Relaxed structures: In2GaTe2Se

Films of In2GaTe2Se with (100) faces were cut to different thicknesses. Each has the bulk's composition, and bare surfaces. Indices refer to the conventional cell of the ordered crystal (Imm2). The in-plane lattice was held at the bulk's, and all atoms relaxed.

In2GaTe2Se (Imm2), relaxed in PBEsol:
{"group": "Imm2", "cell": {"a": 4.217, "b": 5.945, "c": 12.524}, "sites": [["Ga", "2a", 0, 0, 0.6551], ["In", "2a", 0, 0, 0.3489], ["In", "2a", 0, 0, 0.9986], ["Se", "2b", 0, 0.5, 0.0039], ["Te", "2b", 0, 0.5, 0.3263], ["Te", "2b", 0, 0.5, 0.6672]]}

The (100) surface of In2GaTe2Se (Imm2), 4.2 Å film, relaxed in r2SCAN:
12
Lattice="6.0252 0 0 0 12.6722 0 0 0 15.1096" pbc="T T F"
Te 0.003 2.086 6.062
Te 6.023 10.451 6.227
Se 6.025 6.462 6.416
In 3.011 6.392 6.89
Ga 3.01 2.044 7.025
In 3.01 10.582 7.154
In 6.025 4.246 7.956
Ga 0 8.38 8.084
In 6.024 0.056 8.219
Se 3.01 0.126 8.693
Te 3.012 4.115 8.882
Te 3.007 8.422 9.048

The (100) surface of In2GaTe2Se (Imm2), 4.2 Å film, relaxed in PBEsol:
12
Lattice="5.9447 0 0 0 12.5239 0 0 0 15.1096" pbc="T T F"
Te 5.943 2.034 5.986
Te 5.944 10.306 6.285
Se 5.943 6.43 6.406
Ga 2.971 2.01 6.93
In 2.971 6.352 6.924
In 2.971 10.441 7.23
In 5.943 4.179 7.879
In 5.943 0.09 8.185
Ga 5.943 8.272 8.18
Se 2.971 0.168 8.704
Te 2.971 4.044 8.824
Te 2.972 8.296 9.124

The (100) surface of In2GaTe2Se (Imm2), 6.3 Å film, relaxed in r2SCAN:
18
Lattice="6.0252 0 0 0 12.6722 0 0 0 17.2193" pbc="T T F"
In 3.011 6.18 6.054
Te 6.023 2.198 6.516
Te 6.023 10.473 6.565
In 3.011 10.586 6.73
Ga 3.011 2.056 6.781
Se 6.023 6.522 6.779
Se 3.011 0.068 8.61
In 6.023 0.084 8.61
Te 3.011 4.223 8.61
In 6.023 4.501 8.61
Ga 6.023 8.171 8.61
Te 3.011 8.3 8.61
Ga 3.011 2.056 10.439
Se 6.023 6.522 10.44
In 3.011 10.586 10.489
Te 6.023 2.198 10.703
Te 6.023 10.473 10.654
In 3.011 6.18 11.165

The (100) surface of In2GaTe2Se (Imm2), 6.3 Å film, relaxed in PBEsol:
18
Lattice="5.9447 0 0 0 12.5239 0 0 0 17.2193" pbc="T T F"
In 2.971 6.264 6.37
Te 5.943 2.099 6.494
Te 5.943 10.283 6.544
In 2.971 10.596 6.623
Ga 2.971 2.002 6.758
Se 5.943 6.362 6.767
In 5.943 0.011 8.61
Se 2.971 0.072 8.61
Te 2.971 4.145 8.61
In 5.943 4.314 8.61
Ga 5.943 8.069 8.61
Te 2.971 8.37 8.61
Ga 2.97 2.002 10.462
Se 5.943 6.362 10.452
In 2.971 10.596 10.597
Te 5.943 2.099 10.725
Te 5.943 10.283 10.675
In 2.97 6.264 10.849

The (100) surface of In2GaTe2Se (Imm2), 8.4 Å film, relaxed in r2SCAN:
24
Lattice="6.0252 0 0 0 12.6722 0 0 0 19.3289" pbc="T T F"
Te 0 10.591 6.163
In 3.011 6.322 6.325
Se 6.024 6.364 6.293
Te 6.022 2.09 6.435
In 3.014 10.671 6.711
Ga 3.014 1.987 7.092
Ga 6.025 8.338 7.938
In 6.024 4.451 8.213
In 0.016 12.605 8.379
Te 3.013 8.38 8.58
Te 3.012 4.279 8.688
Se 3.007 12.628 8.714
Se 0.002 6.292 10.615
Te 6.021 10.615 10.641
Te 6.021 2.044 10.748
In 2.992 6.269 10.95
In 3.009 10.787 11.116
Ga 3.009 2.002 11.391
Ga 6.019 8.323 12.237
In 6.019 4.334 12.618
Te 3.011 8.426 12.894
Se 3.009 0.028 13.036
In 6.022 12.658 13.004
Te 3.008 4.255 13.165

The (100) surface of In2GaTe2Se (Imm2), 8.4 Å film, relaxed in PBEsol:
24
Lattice="5.9447 0 0 0 12.5239 0 0 0 19.3289" pbc="T T F"
Te 5.943 10.436 6.228
Se 5.943 6.334 6.304
Te 5.943 2.04 6.351
In 2.971 6.262 6.493
In 2.971 10.569 6.798
Ga 2.971 1.941 7.029
Ga 5.943 8.242 8.085
In 5.943 4.356 8.163
In 0.001 12.479 8.371
Te 2.971 4.166 8.709
Te 2.971 8.306 8.679
Se 2.97 0.013 8.771
Te 5.941 2.044 10.65
Se 5.943 6.275 10.558
Te 5.942 10.428 10.62
In 2.967 6.217 10.958
Ga 2.969 1.98 11.244
In 2.97 10.618 11.166
Ga 5.941 8.203 12.3
In 5.941 4.307 12.531
In 5.942 0 12.835
Se 2.969 0.072 13.025
Te 2.97 8.302 12.978
Te 2.969 4.174 13.101
